Ti2Ni2Si (Immm)

This crystal was built from Sc2Ni2Si (Immm) by replacing Sc by Ti.

How was it computed?
Structure relaxed by r2SCAN in our DFT code. Relaxed separately: PBEsol (our DFT code).

Computing times, on virtual CPUs of a shared AMD EPYC server
Method | k-points | One run
r2SCAN (our DFT code) | 13×13×13 | 1.9 min on 1 CPU
PBEsol (our DFT code) | 13×13×13 | 89 s on 1 CPU
r2SCAN+rVV10 (VASP) | 13×13×13 | not given
HSE06 (our DFT code) | 11×11×11 | 55 s on 8 CPUs
One run is the wall time to compute the 5-atom cell from scratch, at fixed geometry with those k-points, plus any analysis of its bands, orbitals and charges, which differs between methods.

The properties listed below are for a state with no moment on Ni. The plasma energy is the unscreened one, from the bands' slopes on the Fermi surface, which was sampled on a fine grid of its own, and not on the k-mesh. It is not the plasmon's energy, which is shifted by transitions between bands. Among metals that have been measured, Drude fits to optical data mostly come within 10% of such values for simple and noble metals. They are up to about 40% lower for transition metals and their compounds, and lower still for strongly correlated ones. The mean over directions is a root mean square. The product ρλ of resistivity and mean free path follows from the Fermi surface alone, which was sampled on a fine grid of its own, and not on the k-mesh. It assumes one mean free path λ for all electrons, and gives neither ρ nor λ by itself. The smaller it is, the less resistivity a thin film's or wire's surfaces add. As a guide to real films it is rough: among metals that have been measured, fits to resistivity against thickness match it for some, and are larger for most, at times tenfold. The mean over directions is a harmonic one.

What does the calculation predict?
Property | r2SCAN | PBEsol
Formation energy (eV/atom) | −0.592 | −0.618
Volume per atom (Å³) | 13.40 | 13.22
Drude plasma energy (mean over directions), in eV | 3.84 | 3.82
Resistivity times mean free path, ρλ (mean over directions), in 10⁻¹⁶ Ω m² | 11.2 | 9.9

It has no band gap in r2SCAN, and the states at the Fermi level are mainly Ti d. It has none in HSE06 either.

What is known of its stability?
At 0 K, PBEsol finds an imaginary vibration in a supercell of 320 atoms, which may only come from too few k-points.

Where are the atoms?
The crystal is orthorhombic (Immm). Its primitive cell in extended XYZ format, in Å:
5
Lattice="-1.882 2.3866 3.7303 1.882 -2.3866 3.7303 1.882 2.3866 -3.7303" pbc="T T T"
Si 1.882 0 0
Ti 0 0 2.22
Ti 0 0 5.241
Ni 0 1.25 0
Ni 0 3.524 0